Crystal record: Hf2CrN3 (C2/m)

Hf2CrN3 was built from Hf2CrN3 (C2/c; itself made from HfN by substitution) by rearranging the Cr and Hf atoms into a pattern of space group C2/m.

Structure relaxed by PBEsol in the program VASP. Also run on that structure: r2SCAN (VASP). Relaxed separately: the machine-learned potential MACE-MPA-0.

Computing times, on virtual CPUs of a shared server
Method | k-points | One run
PBEsol (VASP) | 8×8×7 | 3.1 min on 12 CPUs
r2SCAN (VASP) | 8×8×7 | 8 min on 12 CPUs
MACE-MPA-0 | n/a | under 1 s on 1 CPU
One run is the wall time to compute the 12-atom cell from scratch, at fixed geometry with those k-points, plus any analysis of its bands, orbitals and charges, which differs between methods.

The density of states is a broadened average over interpolated bands, and can be 20% or more from the value at the Fermi level itself. The spins were started parallel, and another order may lie lower.

The crystal is monoclinic (C2/m). Its primitive cell in fractional coordinates:
a, b, c = 5.4, 5.4, 5.253 Å; α, β, γ = 99.83°, 99.83°, 120.01°
N 0.8414 0.6709 0.49
N 0.3396 0.1692 0.0047
N 0.1614 0.3305 0.4894
N 0.0002 0.5087 0.0047
N 0.6801 0.8491 0.0054
N 0.5019 0.0104 0.49
Cr 0.0875 0.923 0.2474
Cr 0.754 0.2566 0.2474
Hf 0.9208 0.0898 0.7474
Hf 0.5906 0.42 0.7474
Hf 0.4208 0.5898 0.2474
Hf 0.251 0.7596 0.7474

Property | PBEsol | MACE-MPA-0 | r2SCAN
Formation energy (eV/atom) | −1.471 | −1.308 | n/a
Spin moment per atom (μB) | 0.19 | n/a | 0.30
Volume per atom (Å³) | 10.39 | 10.69 | n/a
Bulk modulus (GPa) | n/a | 207 | n/a
Density of states within 0.4 eV of E_F (states/eV per atom) | 0.36 | n/a | 0.43

It has no band gap in PBEsol, and the states at the Fermi level are mainly Cr d and Hf d.

At 0 K, MACE-MPA-0 finds no imaginary vibration at the zone centre. In PBEsol another ordering, of space group C2/m, lies 25 meV/atom lower.